Relaxed structures: Zr2Mn3Ga

In Zr2Mn3Ga at 5 GPa, every Ga atom was replaced by Al or In. Each began in the structure of Zr2Mn3Ga, and the atoms and the lattice relaxed at 5 GPa within its symmetry.

Zr2Mn3Ga (R-3m), at 5 GPa, relaxed in optPBE-vdW (VASP):
{"group": "R-3m", "cell": {"a": 4.893, "c": 12.592}, "sites": [["Ga", "3a", 0, 0, 0], ["Mn", "9d", 0, 0.5, 0.5], ["Zr", "6c", 0, 0, 0.3805]]}

Zr2Mn3Al (R-3m), at 5 GPa, relaxed in r2SCAN (VASP):
{"group": "R-3m", "cell": {"a": 4.873, "c": 12.553}, "sites": [["Al", "3a", 0, 0, 0], ["Mn", "9d", 0, 0.5, 0.5], ["Zr", "6c", 0, 0, 0.3807]]}

Zr2Mn3Al (R-3m), at 5 GPa, relaxed in PBEsol (GPAW):
{"group": "R-3m", "cell": {"a": 4.849, "c": 12.447}, "sites": [["Al", "3a", 0, 0, 0], ["Mn", "9d", 0, 0.5, 0.5], ["Zr", "6c", 0, 0, 0.38]]}

Zr2Mn3Al (R-3m), at 5 GPa, relaxed in optPBE-vdW (VASP):
{"group": "R-3m", "cell": {"a": 4.902, "c": 12.603}, "sites": [["Al", "3a", 0, 0, 0], ["Mn", "9d", 0, 0.5, 0.5], ["Zr", "6c", 0, 0, 0.3802]]}

Zr2Mn3In (R-3m), at 5 GPa, relaxed in r2SCAN (VASP):
{"group": "R-3m", "cell": {"a": 4.92, "c": 13.265}, "sites": [["In", "3a", 0, 0, 0], ["Mn", "9d", 0, 0.5, 0.5], ["Zr", "6c", 0, 0, 0.3877]]}

Zr2Mn3In (R-3m), at 5 GPa, relaxed in PBEsol (GPAW):
{"group": "R-3m", "cell": {"a": 4.898, "c": 13.046}, "sites": [["In", "3a", 0, 0, 0], ["Mn", "9d", 0, 0.5, 0.5], ["Zr", "6c", 0, 0, 0.3855]]}

Zr2Mn3In (R-3m), at 5 GPa, relaxed in optPBE-vdW (VASP):
{"group": "R-3m", "cell": {"a": 4.947, "c": 13.336}, "sites": [["In", "3a", 0, 0, 0], ["Mn", "9d", 0, 0.5, 0.5], ["Zr", "6c", 0, 0, 0.387]]}
